Relaxed structures: CaSi

Hydrostatic pressure was applied to CaSi. The atoms and the lattice relaxed at each pressure.

CaSi (Cmcm), at 2 GPa, relaxed in PBEsol (VASP):
{"group": "Cmcm", "cell": {"a": 4.422, "b": 10.537, "c": 3.832}, "sites": [["Ca", "4c", 0, 0.1401, 0.75], ["Si", "4c", 0, 0.4304, 0.75]]}

CaSi (Cmcm), at 4 GPa, relaxed in PBEsol (VASP):
{"group": "Cmcm", "cell": {"a": 4.374, "b": 10.433, "c": 3.801}, "sites": [["Ca", "4c", 0, 0.1406, 0.75], ["Si", "4c", 0, 0.43, 0.75]]}

CaSi (Cmcm), at 6 GPa, relaxed in PBEsol (VASP):
{"group": "Cmcm", "cell": {"a": 4.329, "b": 10.342, "c": 3.774}, "sites": [["Ca", "4c", 0, 0.141, 0.75], ["Si", "4c", 0, 0.4298, 0.75]]}

CaSi (Cmcm), at 8 GPa, relaxed in PBEsol (VASP):
{"group": "Cmcm", "cell": {"a": 4.289, "b": 10.262, "c": 3.749}, "sites": [["Ca", "4c", 0, 0.1414, 0.75], ["Si", "4c", 0, 0.4295, 0.75]]}
